Relaxed structures: Co2NCl

In Co2NCl, every Cl atom was replaced by Br or I. Each began in the structure of Co2NCl, and the atoms and the lattice relaxed within its symmetry.

Co2NCl (P3m1), spin-polarized, unstable to distortion according to a learned potential, relaxed in PBE (VASP) (doubtful):
{"group": "P3m1", "cell": {"a": 3.176, "c": 5.978}, "sites": [["Cl", "1b", "1/3", "2/3", 0.8403], ["Co", "1a", 0, 0, 0.0916], ["Co", "1b", "1/3", "2/3", 0.4391], ["N", "1a", 0, 0, 0.3896]]}

Co2NBr (P3m1), spin-polarized, unstable to distortion according to a learned potential, relaxed in PBE (VASP) (doubtful):
{"group": "P3m1", "cell": {"a": 3.252, "c": 6.347}, "sites": [["Br", "1b", "1/3", "2/3", 0.8564], ["Co", "1a", 0, 0, 0.1114], ["Co", "1b", "1/3", "2/3", 0.3973], ["N", "1a", 0, 0, 0.3955]]}

Co2NI (P3m1), spin-polarized, unstable to distortion according to a learned potential, relaxed in PBE (VASP) (doubtful):
{"group": "P3m1", "cell": {"a": 3.33, "c": 6.548}, "sites": [["Co", "1a", 0, 0, 0.1241], ["Co", "1b", "1/3", "2/3", 0.388], ["I", "1b", "1/3", "2/3", 0.8522], ["N", "1a", 0, 0, 0.3963]]}

Co2NBr (P3m1), held on the lattice of Co2NCl, spin-polarized, relaxed in PBE (VASP) (doubtful):
{"group": "P3m1", "cell": {"a": 3.176, "c": 5.978}, "sites": [["Br", "1b", "1/3", "2/3", 0.8366], ["Co", "1a", 0, 0, 0.1041], ["Co", "1b", "1/3", "2/3", 0.4208], ["N", "1a", 0, 0, 0.3992]]}
